BaHfIr6Si4 (P6/mmm)

This crystal was built from BaZrIr6Si4 (P6/mmm; itself made from LaRu3Si2 by substitution) by replacing Zr by Hf.

How was it computed?
We optimised the atoms and lattice with plane-wave PBEsol in Quantum ESPRESSO, keeping the symmetry. We then ran SCAN (VASP) on the result. For comparison we relaxed it with the machine-learned potential MACE-MPA-0.

Computing times, on virtual CPUs of a shared server
Method | k-points | One run
PBEsol (Quantum ESPRESSO) | 7×7×5 | 2.1 min on 8 CPUs
SCAN (VASP) | 7×7×5 | not given
MACE-MPA-0 | n/a | 1 s on 1 CPU
One run is the wall time to compute the 12-atom cell from scratch, at fixed geometry with those k-points, plus any analysis of its bands, orbitals and charges, which differs between methods.

A machine-learned potential finds that this structure, once disturbed, distorts and gains at least 81 meV per atom. The density of states is a broadened average over interpolated bands, and can be 20% or more from the value at the Fermi level itself.

Where are the atoms?
{"space_group": "P6/mmm (No. 191)", "abc_angstrom": [5.531, 5.531, 7.357], "angles": [90, 90, 120], "sites": [["Si", "2c", 0.3333, 0.6667, 0], ["Si", "2d", 0.3333, 0.6667, 0.5], ["Hf", "1a", 0, 0, 0], ["Ba", "1b", 0, 0, 0.5], ["Ir", "6i", 0, 0.5, 0.241]]}

What does the calculation predict?
Formation energy (eV/atom): PBEsol gives −0.631, MACE-MPA-0 gives −0.572
Volume per atom (Å³): PBEsol gives 16.24, MACE-MPA-0 gives 16.66
Density of states within 0.4 eV of E_F (states/eV per atom): PBEsol gives 0.36, SCAN gives 0.31

It has no band gap in PBEsol.

What is known of its stability?
At 0 K, MACE-MPA-0 finds it unstable, with imaginary vibration at the zone centre (down to 73i cm⁻¹).